Relaxed structures: BiSb3Te6

In BiSb3Te6, a fraction x of the Bi atoms was replaced by In. Every composition used one cell of 20 atoms with 2 of these sites, and the atoms and the lattice relaxed.

BiSb3Te6 (Cm), relaxed in PBE+D3(BJ) (Quantum ESPRESSO):
{"group": "Cm", "cell": {"a": 7.458, "b": 4.305, "c": 20.004, "beta": 97.15}, "sites": [["Bi", "2a", 0.3009, 0, 0.9007], ["Sb", "2a", 0.1983, 0, 0.5966], ["Sb", "2a", 0.1998, 0.5, 0.1024], ["Sb", "2a", 0.3012, 0.5, 0.4008], ["Te", "2a", 0.0014, 0, 0.0045], ["Te", "2a", 0.1031, 0.5, 0.8108], ["Te", "2a", 0.105, 0, 0.3152], ["Te", "2a", 0.3945, 0.5, 0.6824], ["Te", "2a", 0.3962, 0, 0.1879], ["Te", "2a", 0.4996, 0, 0.4987]]}

InSb3Te6 (Cm), relaxed in PBE+D3(BJ) (Quantum ESPRESSO) (doubtful: the k-mesh, or the interpolation on it, may be too coarse):
{"group": "Cm", "cell": {"a": 7.43, "b": 4.27, "c": 19.674, "beta": 96.57}, "sites": [["In", "2a", 0.2021, 0.5, 0.1002], ["Sb", "2a", 0.1979, 0, 0.5995], ["Sb", "2a", 0.2995, 0.5, 0.3993], ["Sb", "2a", 0.3009, 0, 0.9027], ["Te", "2a", 0.0011, 0.5, 0.5008], ["Te", "2a", 0.1056, 0.5, 0.8153], ["Te", "2a", 0.1077, 0, 0.3122], ["Te", "2a", 0.3919, 0.5, 0.688], ["Te", "2a", 0.3938, 0, 0.1786], ["Te", "2a", 0.4995, 0.5, 0.0033]]}
